Relaxed structures: In2AsSb

In In2AsSb, a fraction x of the As atoms was replaced by P. Every composition used one cell of 12 atoms with 3 of these sites, and the atoms and the lattice relaxed.

In2AsSb (C2/m), relaxed in PBEsol:
{"group": "C2/m", "cell": {"a": 7.024, "b": 4.054, "c": 7.399, "beta": 108.49}, "sites": [["As", "2d", 0, 0.5, 0.5], ["In", "4i", 0.2417, 0, 0.7251], ["Sb", "2a", 0, 0, 0]]}

In2AsSb (C2/m), relaxed in r2SCAN:
{"group": "C2/m", "cell": {"a": 7.095, "b": 4.096, "c": 7.423, "beta": 108.66}, "sites": [["As", "2d", 0, 0.5, 0.5], ["In", "4i", 0.2419, 0, 0.7255], ["Sb", "2a", 0, 0, 0]]}

In2AsSb (C2/m), relaxed in HSE06:
{"group": "C2/m", "cell": {"a": 7.058, "b": 4.075, "c": 7.451, "beta": 108.52}, "sites": [["As", "2d", 0, 0.5, 0.5], ["In", "4i", 0.2416, 0, 0.7244], ["Sb", "2a", 0, 0, 0]]}

In2AsSb (C2/m), relaxed in HISS:
{"group": "C2/m", "cell": {"a": 7.033, "b": 4.058, "c": 7.408, "beta": 108.52}, "sites": [["As", "2d", 0, 0.5, 0.5], ["In", "4i", 0.2416, 0, 0.7245], ["Sb", "2a", 0, 0, 0]]}

In6As2PSb3 (C2/m), relaxed in r2SCAN:
{"group": "C2/m", "cell": {"a": 7.036, "b": 12.188, "c": 7.424, "beta": 108.52}, "sites": [["As", "4h", 0, 0.3337, 0.5], ["In", "4i", 0.2499, 0.5, 0.7238], ["In", "8j", 0.2361, 0.1628, 0.7207], ["P", "2c", 0, 0, 0.5], ["Sb", "2b", 0, 0.5, 0], ["Sb", "4g", 0, 0.1682, 0]]}

In6As2PSb3 (C2/m), relaxed in HSE06:
{"group": "C2/m", "cell": {"a": 6.999, "b": 12.128, "c": 7.447, "beta": 108.36}, "sites": [["As", "4h", 0, 0.3338, 0.5], ["In", "4i", 0.2495, 0, 0.2766], ["In", "8j", 0.2354, 0.1626, 0.7194], ["P", "2c", 0, 0, 0.5], ["Sb", "2b", 0, 0.5, 0], ["Sb", "4g", 0, 0.1686, 0]]}

In6As2PSb3 (C2/m), relaxed in HISS:
{"group": "C2/m", "cell": {"a": 6.975, "b": 12.078, "c": 7.402, "beta": 108.39}, "sites": [["As", "4h", 0, 0.3337, 0.5], ["In", "4i", 0.2498, 0, 0.2767], ["In", "8j", 0.2355, 0.1626, 0.7198], ["P", "2c", 0, 0, 0.5], ["Sb", "2b", 0, 0.5, 0], ["Sb", "4g", 0, 0.168, 0]]}

In6AsP2Sb3 (C2/m), relaxed in HSE06:
{"group": "C2/m", "cell": {"a": 6.938, "b": 12.028, "c": 7.443, "beta": 108.19}, "sites": [["As", "2d", 0, 0.5, 0.5], ["In", "4i", 0.2294, 0, 0.7146], ["In", "8j", 0.2441, 0.3292, 0.7187], ["P", "4h", 0, 0.1671, 0.5], ["Sb", "2a", 0, 0, 0], ["Sb", "4g", 0, 0.3355, 0]]}

In6AsP2Sb3 (C2/m), relaxed in HISS:
{"group": "C2/m", "cell": {"a": 6.918, "b": 11.985, "c": 7.389, "beta": 108.27}, "sites": [["As", "2d", 0, 0.5, 0.5], ["In", "4i", 0.2297, 0, 0.7153], ["In", "8j", 0.2441, 0.3293, 0.7189], ["P", "4h", 0, 0.1669, 0.5], ["Sb", "2a", 0, 0, 0], ["Sb", "4g", 0, 0.335, 0]]}

In2PSb (C2/m), relaxed in HISS:
{"group": "C2/m", "cell": {"a": 6.858, "b": 3.963, "c": 7.384, "beta": 108.12}, "sites": [["In", "4i", 0.2384, 0, 0.7145], ["P", "2d", 0, 0.5, 0.5], ["Sb", "2a", 0, 0, 0]]}
